Computed properties of TiSiCSn (R3m)

TiSiCSn was derived from GeSiCSn (R3m; itself made from SiC by substitution) by replacing Ge by Ti.

Method
We optimised the atoms and lattice with plane-wave rev-vdW-DF2 in VASP, keeping the symmetry. We then ran r2SCAN+rVV10 (VASP) on the result.

Computing times, on virtual CPUs of a shared server
Method | k-points | One run
rev-vdW-DF2 (VASP) | 13×13×13 | 5.6 min on 16 CPUs
r2SCAN+rVV10 (VASP) | 13×13×13 | 30 min on 12 CPUs
One run is the wall time to compute the 8-atom cell from scratch, at fixed geometry with those k-points, plus any analysis of its bands, orbitals and charges, which differs between methods.

A machine-learned potential finds that this structure, once disturbed, distorts and gains at least 159 meV per atom. The density of states is a broadened average over interpolated bands, and can be 20% or more from the value at the Fermi level itself. The formation energy's elemental references include diamond-cubic C. The spins were started parallel, and another order may lie lower.

Properties
Formation energy (eV/atom): rev-vdW-DF2 gives 0.292
Spin moment per atom (μB): rev-vdW-DF2 gives 0.07, r2SCAN+rVV10 gives 0.08
Volume per atom (Å³): rev-vdW-DF2 gives 16.62
Density of states at E_F (states/eV per atom): rev-vdW-DF2 gives 0.64, r2SCAN+rVV10 gives 0.47

It has no band gap in rev-vdW-DF2, and the states at the Fermi level are mainly Ti d.

Stability
In rev-vdW-DF2 it is unstable against its elements.

Structure
data_TiSiCSn
_symmetry_space_group_name_H-M 'R3m'
_symmetry_Int_Tables_number 160
_cell_length_a 3.165
_cell_length_b 3.165
_cell_length_c 45.991
_cell_angle_alpha 90
_cell_angle_beta 90
_cell_angle_gamma 120
loop_
_atom_site_label
_atom_site_fract_x
_atom_site_fract_y
_atom_site_fract_z
C1 0 0 0.0216
C2 0 0 0.7421
Si1 0 0 0.0615
Si2 0 0 0.7828
Ti1 0 0 0.4907
Ti2 0 0 0.2693
Sn1 0 0 0.5514
Sn2 0 0 0.3307